Relaxed structures: TlGaSeTe

A second layer was laid on a sheet of TlGaSeTe, in different stackings. The atoms and the in-plane lattice relaxed, and the threefold axis kept the layers from sliding.

A sheet of TlGaSeTe, relaxed in PBE+D3(BJ) (GPAW):
4
Lattice="4.0628 0 0 -2.0314 3.5185 0 0 0 18.2722" pbc="T T F"
Te 2.031 1.173 6.492
Tl 0 0 8.118
Ga 0 0 10.746
Se 2.031 1.173 11.797

A sheet of TlGaSeTe, two layers, parallel, Te over a hollow, relaxed in PBE+D3(BJ) (GPAW):
8
Lattice="4.0709 0 0 -2.0354 3.5255 0 0 0 26.6104" pbc="T T F"
Te 2.035 1.175 6.533
Tl 0 0 8.157
Ga 0 0 10.785
Se 2.035 1.175 11.835
Te 0 2.35 14.782
Tl 2.035 1.175 16.399
Ga 2.035 1.175 19.03
Se 0 2.35 20.071

A sheet of TlGaSeTe, two layers, turned 180°, Te over Ga, relaxed in PBE+D3(BJ) (GPAW):
8
Lattice="4.0656 0 0 -2.0328 3.521 0 0 0 26.6104" pbc="T T F"
Te 2.033 1.174 6.464
Tl 0 0 8.094
Ga 0 0 10.723
Se 2.033 1.174 11.773
Te 0 0 14.844
Tl 2.033 1.174 16.463
Ga 2.033 1.174 19.093
Se 0 0 20.14

A sheet of TlGaSeTe, two layers, turned 180°, Te over Se, relaxed in PBE+D3(BJ) (GPAW):
8
Lattice="4.061 0 0 -2.0305 3.5169 0 0 0 27.3104" pbc="T T F"
Te 2.03 1.172 6.444
Tl 0 0 8.071
Ga 0 0 10.698
Se 2.03 1.172 11.748
Te 2.03 1.172 15.561
Tl 0 2.345 17.188
Ga 0 2.345 19.816
Se 2.03 1.172 20.866

A sheet of TlGaSeTe, two layers, turned 180°, Te over a hollow, relaxed in PBE+D3(BJ) (GPAW):
8
Lattice="4.0799 0 0 -2.0399 3.5333 0 0 0 26.6104" pbc="T T F"
Te 2.04 1.178 6.569
Tl 0 0 8.189
Ga 0 0 10.818
Se 2.04 1.178 11.862
Te 0 2.356 14.76
Tl 0 0 16.366
Ga 0 0 18.998
Se 0 2.356 20.032
